Relaxed structures: CuInSe2

In CuInSe2, every Se atom was replaced by S or Te. Each began in the structure of CuInSe2, and the atoms and the lattice relaxed within its symmetry.

CuInSe2 (I-42d), relaxed in WC (SIESTA):
{"group": "I-42d", "cell": {"a": 5.805, "c": 11.759}, "sites": [["Cu", "4a", 0, 0, 0], ["In", "4b", 0, 0, 0.5], ["Se", "8d", 0.2175, 0.25, 0.125]]}

CuInTe2 (I-42d), relaxed in WC (SIESTA):
{"group": "I-42d", "cell": {"a": 6.227, "c": 12.522}, "sites": [["Cu", "4a", 0, 0, 0], ["In", "4b", 0, 0, 0.5], ["Te", "8d", 0.2148, 0.25, 0.125]]}

CuInS2 (I-42d), held on the lattice of CuInSe2, relaxed in PBEsol (GPAW):
{"group": "I-42d", "cell": {"a": 5.766, "c": 11.605}, "sites": [["Cu", "4a", 0, 0, 0], ["In", "4b", 0, 0, 0.5], ["S", "8d", 0.2252, 0.25, 0.125]]}

CuInS2 (I-42d), held on the lattice of CuInSe2, relaxed in WC (SIESTA):
{"group": "I-42d", "cell": {"a": 5.805, "c": 11.759}, "sites": [["Cu", "4a", 0, 0, 0], ["In", "4b", 0, 0, 0.5], ["S", "8d", 0.2233, 0.25, 0.125]]}
